Relaxed structures: Ti2NbCo4Al5

Biaxial strain was applied to Ti2NbCo4Al5 in the (100) plane. Positive strain is tensile. Indices refer to the conventional cell of the ordered crystal (Pm). The atoms and the rest of the lattice relaxed, so that the only stress is the imposed one.

Ti2NbCo4Al5 (Pm), -0.75% biaxial strain in the (100) plane, relaxed in PBEsol:
{"group": "Pm", "cell": {"a": 5.409, "b": 3.649, "c": 8.478, "beta": 107.76}, "sites": [["Al", "1a", 0.1778, 0, 0.3297], ["Al", "1a", 0.4831, 0, 0.0063], ["Al", "1b", 0.1609, 0.5, 0.8275], ["Al", "1b", 0.8144, 0.5, 0.1663], ["Al", "1b", 0.9962, 0.5, 0.5123], ["Co", "1a", 0.8504, 0, 0.6699], ["Co", "1b", 0.324, 0.5, 0.1659], ["Co", "1b", 0.5081, 0.5, 0.5034], ["Co", "1b", 0.6552, 0.5, 0.8199], ["Nb", "1a", 0.9738, 0, 0.9909], ["Ti", "1a", 0.3962, 0, 0.6647], ["Ti", "1a", 0.6599, 0, 0.3432]]}

Ti2NbCo4Al5 (Pm), -1.5% biaxial strain in the (100) plane, relaxed in PBEsol:
{"group": "Pm", "cell": {"a": 5.438, "b": 3.621, "c": 8.413, "beta": 107.42}, "sites": [["Al", "1a", 0.1781, 0, 0.3293], ["Al", "1a", 0.484, 0, 0.0062], ["Al", "1b", 0.1628, 0.5, 0.8275], ["Al", "1b", 0.8143, 0.5, 0.1663], ["Al", "1b", 0.9952, 0.5, 0.5122], ["Co", "1a", 0.848, 0, 0.6698], ["Co", "1b", 0.3245, 0.5, 0.1658], ["Co", "1b", 0.5077, 0.5, 0.5031], ["Co", "1b", 0.6558, 0.5, 0.8211], ["Nb", "1a", 0.9744, 0, 0.9906], ["Ti", "1a", 0.3954, 0, 0.6642], ["Ti", "1a", 0.6598, 0, 0.3438]]}

Ti2NbCo4Al5 (Pm), -2.25% biaxial strain in the (100) plane, relaxed in PBEsol:
{"group": "Pm", "cell": {"a": 5.469, "b": 3.593, "c": 8.349, "beta": 107.11}, "sites": [["Al", "1a", 0.1786, 0, 0.3289], ["Al", "1a", 0.4849, 0, 0.006], ["Al", "1b", 0.1647, 0.5, 0.8277], ["Al", "1b", 0.8142, 0.5, 0.1664], ["Al", "1b", 0.9942, 0.5, 0.5121], ["Co", "1a", 0.8456, 0, 0.6697], ["Co", "1b", 0.3251, 0.5, 0.1658], ["Co", "1b", 0.5073, 0.5, 0.5028], ["Co", "1b", 0.6563, 0.5, 0.8223], ["Nb", "1a", 0.9751, 0, 0.9902], ["Ti", "1a", 0.3944, 0, 0.6637], ["Ti", "1a", 0.6596, 0, 0.3444]]}

Ti2NbCo4Al5 (Pm), -2.25% biaxial strain in the (100) plane, other dimensions held, relaxed in PBEsol:
{"group": "Pm", "cell": {"a": 5.371, "b": 3.593, "c": 8.349, "beta": 107.76}, "sites": [["Al", "1a", 0.1781, 0, 0.3301], ["Al", "1a", 0.4842, 0, 0.0058], ["Al", "1b", 0.1622, 0.5, 0.8275], ["Al", "1b", 0.8148, 0.5, 0.1667], ["Al", "1b", 0.9965, 0.5, 0.5115], ["Co", "1a", 0.8499, 0, 0.6694], ["Co", "1b", 0.3248, 0.5, 0.1661], ["Co", "1b", 0.5071, 0.5, 0.503], ["Co", "1b", 0.6549, 0.5, 0.8209], ["Nb", "1a", 0.9752, 0, 0.9914], ["Ti", "1a", 0.392, 0, 0.6644], ["Ti", "1a", 0.6603, 0, 0.343]]}
